Relaxed structures: YTaO4

Films of YTaO4 with (010) faces were cut to different thicknesses. Each has the bulk's composition, and bare surfaces. Indices refer to the conventional cell of the ordered crystal (P2/c). The in-plane lattice was held at the bulk's, and all atoms relaxed.

YTaO4 (P2/c), relaxed in LDA (GPAW):
{"group": "P2/c", "cell": {"a": 5.047, "b": 5.334, "c": 5.227, "beta": 96.44}, "sites": [["O", "4g", 0.2511, 0.0765, 0.0959], ["O", "4g", 0.2651, 0.4413, 0.4872], ["Ta", "2f", 0.5, 0.3015, 0.25], ["Y", "2e", 0, 0.2364, 0.75]]}

The (010) surface of YTaO4 (P2/c), 5.4 Å film, relaxed in LDA (GPAW):
12
Lattice="5.2274 0.0073 0 -0.574 5.0143 0 0 0 17.54" pbc="T T F"
O -0.108 2.683 6.538
O 1.86 4.843 6.538
Y 3.777 1.259 7.475
Ta 0.876 3.763 7.618
O 2.23 2.55 8.327
O -0.477 4.975 8.327
O 4.843 2.553 9.213
O 2.137 4.979 9.213
Ta 3.49 3.766 9.922
Y 1.163 1.255 10.065
O 2.506 2.686 11.002
O 4.474 4.846 11.002

The (010) surface of YTaO4 (P2/c), 10.7 Å film, relaxed in LDA (GPAW):
24
Lattice="5.2274 0.0073 0 -0.574 5.0143 0 0 0 22.8955" pbc="T T F"
O -0.087 2.672 6.522
O 1.84 4.853 6.522
Y 3.777 1.259 7.457
Ta 0.876 3.763 7.621
O 2.258 2.56 8.355
O -0.505 4.965 8.355
O 4.885 2.602 9.144
O 2.096 4.93 9.144
Ta 3.49 3.766 9.83
Y 1.163 1.255 10.173
O 2.801 2.517 11.001
O 4.179 5.015 11.001
O 0.187 2.513 11.895
O 1.566 5.012 11.895
Y 3.777 1.259 12.722
Ta 0.876 3.763 13.065
O 2.271 2.599 13.751
O -0.518 4.926 13.751
O 4.871 2.564 14.54
O 2.109 4.969 14.54
Ta 3.49 3.766 15.275
Y 1.163 1.255 15.439
O 2.526 2.676 16.373
O 4.454 4.857 16.373

The (010) surface of YTaO4 (P2/c), 16.1 Å film, relaxed in LDA (GPAW):
36
Lattice="5.2274 0.0073 0 -0.574 5.0143 0 0 0 28.251" pbc="T T F"
O -0.087 2.673 6.525
O 1.84 4.852 6.525
Y 3.777 1.259 7.461
Ta 0.876 3.763 7.625
O 2.255 2.559 8.363
O -0.502 4.966 8.363
O 4.878 2.601 9.143
O 2.102 4.932 9.143
Ta 3.49 3.766 9.834
Y 1.163 1.255 10.176
O 2.805 2.523 11.015
O 4.175 5.01 11.015
O 2.118 0.005 11.878
O 0.209 2.506 11.878
Y 3.777 1.259 12.715
Ta 0.876 3.763 13.065
O 2.265 2.59 13.797
O -0.513 4.935 13.797
O 4.879 2.594 14.454
O 2.101 4.939 14.454
Ta 3.49 3.766 15.186
Y 1.163 1.255 15.536
O 4.731 0.009 16.373
O 2.823 2.509 16.373
O 0.191 2.519 17.236
O 1.562 5.006 17.236
Y 3.777 1.259 18.075
Ta 0.876 3.763 18.417
O 2.264 2.597 19.108
O -0.512 4.928 19.108
O 4.869 2.562 19.888
O 2.111 4.97 19.888
Ta 3.49 3.766 20.626
Y 1.163 1.255 20.79
O 2.526 2.677 21.726
O 4.454 4.856 21.726
